Relaxed structures: SnGeSi3

In SnGeSi3, one Sn atom in 6 (site 2 of 2) was replaced by In or Sb. All runs used one cell of 30 atoms, in which the atoms and the lattice relaxed.

In substituting for Sn (site 2 of 2) in SnGeSi3 (R3m), 1 in 6, relaxed in r2SCAN:
30
Lattice="0 -6.9631 0 -6.0313 -3.4816 0 0 2.321 -16.6498" pbc="T T T"
Si -2.006 -5.806 -15.986
Si -4.026 -2.324 -15.986
Si 0 -2.315 -15.986
Si -4.021 -6.963 -15.256
Si -2.01 -3.482 -15.256
Si 0 0 -15.28
In 0 -0.001 -12.712
Sn -4.022 -6.963 -12.632
Sn -2.01 -3.482 -12.632
Si 0 -4.668 -11.622
Si -4.043 -4.629 -11.622
Si -1.989 -1.147 -11.622
Sn -4.011 -4.647 -9.057
Sn 0 -4.633 -9.056
Sn -2.021 -1.165 -9.057
Si -2.003 -5.807 -8.037
Si -4.028 -2.325 -8.037
Si 0 -2.312 -8.042
Ge -2.008 -5.804 -5.641
Ge -4.023 -2.322 -5.641
Ge 0 -2.319 -5.649
Si -4.023 -6.962 -4.873
Si -2.008 -3.48 -4.873
Si 0 -0.003 -4.867
Si -4.025 -6.961 -2.523
Si -2.006 -3.479 -2.523
Si 0 -0.005 -2.519
Ge 0 -4.65 -1.749
Ge -4.013 -4.638 -1.749
Ge -2.018 -1.157 -1.749

In substituting for Sn (site 2 of 2) in SnGeSi3 (R3m), 1 in 6, relaxed in PBEsol (doubtful: it relaxed to a cell whose proportions differ from the given one's by over 8%):
30
Lattice="0 -6.944 0 -6.0145 -3.472 0 0 2.3148 -16.6175" pbc="T T T"
Si -2.002 -5.789 -15.951
Si -4.013 -2.317 -15.951
Si 0 -2.31 -15.952
Si 0 0 -15.255
Si -4.01 -6.944 -15.225
Si -2.004 -3.472 -15.225
In 0 -0.001 -12.7
Sn -4.011 -6.944 -12.609
Sn -2.004 -3.472 -12.609
Si 0 -4.664 -11.603
Si -4.038 -4.612 -11.604
Si -1.976 -1.14 -11.604
Sn -3.998 -4.634 -9.044
Sn 0 -4.619 -9.044
Sn -2.017 -1.162 -9.044
Si -1.997 -5.791 -8.019
Si -4.018 -2.319 -8.019
Si 0 -2.305 -8.027
Ge -2.003 -5.788 -5.625
Ge -4.012 -2.316 -5.625
Ge 0 -2.312 -5.636
Si -4.013 -6.942 -4.861
Si -2.002 -3.47 -4.861
Si 0 -0.003 -4.855
Si -4.015 -6.941 -2.516
Si -2 -3.469 -2.516
Si 0 -0.006 -2.511
Ge -4.001 -4.625 -1.744
Ge 0 -4.638 -1.745
Ge -2.014 -1.153 -1.744

Sb substituting for Sn (site 2 of 2) in SnGeSi3 (R3m), 1 in 6, relaxed in r2SCAN:
30
Lattice="0 -6.9893 0.0032 -6.0551 -3.4947 0.0016 0 2.3374 -16.5321" pbc="T T T"
Si -2.028 -5.81 -15.858
Si -4.028 -2.315 -15.859
Si 0 -2.332 -15.859
Si -4.037 -6.98 -15.186
Si -2.018 -3.485 -15.188
Si 0 0.01 -15.226
Sn -4.037 -6.984 -12.594
Sn -2.018 -3.489 -12.595
Sb 0 0.005 -12.566
Si -4.024 -4.661 -11.545
Si 0 -4.639 -11.546
Si -2.031 -1.166 -11.547
Sn -4.046 -4.653 -8.955
Sn 0 -4.669 -8.956
Sn -2.009 -1.158 -8.957
Si -2.024 -5.819 -7.986
Si -4.031 -2.325 -7.987
Si 0 -2.334 -7.987
Ge -2.02 -5.822 -5.585
Ge -4.035 -2.327 -5.586
Ge 0 -2.33 -5.585
Si -4.036 -6.987 -4.828
Si -2.019 -3.493 -4.83
Si 0 0.003 -4.836
Si -4.036 -6.988 -2.481
Si -2.019 -3.493 -2.482
Si 0 0.002 -2.486
Ge -4.042 -4.66 -1.74
Ge 0 -4.652 -1.739
Ge -2.013 -1.166 -1.741

Sb substituting for Sn (site 2 of 2) in SnGeSi3 (R3m), 1 in 6, relaxed in PBEsol (doubtful: it relaxed to a cell whose proportions differ from the given one's by over 8%):
30
Lattice="0 -6.9731 0.0029 -6.0426 -3.4865 0.0014 0 2.3312 -16.4846" pbc="T T T"
Si -2.023 -5.797 -15.81
Si -4.019 -2.311 -15.811
Si 0 -2.327 -15.811
Si -4.028 -6.964 -15.15
Si -2.014 -3.478 -15.152
Si 0 0.009 -15.185
Sn -4.028 -6.968 -12.566
Sn -2.014 -3.481 -12.568
Sb 0 0.005 -12.536
Si -4.014 -4.651 -11.514
Si 0 -4.626 -11.514
Si -2.029 -1.165 -11.515
Sn 0 -4.66 -8.933
Sn -4.039 -4.642 -8.932
Sn -2.003 -1.156 -8.933
Si -2.021 -5.805 -7.961
Si -4.022 -2.319 -7.963
Si 0 -2.331 -7.961
Ge -2.016 -5.808 -5.563
Ge -4.026 -2.322 -5.564
Ge 0 -2.325 -5.561
Si -4.027 -6.972 -4.813
Si -2.015 -3.485 -4.814
Si 0 0.003 -4.822
Si -4.027 -6.973 -2.469
Si -2.016 -3.486 -2.471
Si 0 0.003 -2.476
Ge -4.035 -4.65 -1.735
Ge 0 -4.641 -1.735
Ge -2.008 -1.164 -1.737
